Relaxed structures: Ca2BiTaO6

In Ca2BiTaO6, every Bi atom was replaced by Sc, Fe, Sb or La. Each began in the structure of Ca2BiTaO6, and the atoms and the lattice relaxed within its symmetry.

Ca2LaTaO6 (I4/m), unstable to distortion according to a learned potential, relaxed in PBE (VASP):
{"group": "I4/m", "cell": {"a": 5.887, "c": 8.542}, "sites": [["Ca", "4d", 0, 0.5, 0.25], ["La", "2b", 0, 0, 0.5], ["O", "4e", 0, 0, 0.2325], ["O", "8h", 0.1388, 0.6875, 0], ["Ta", "2a", 0, 0, 0]]}
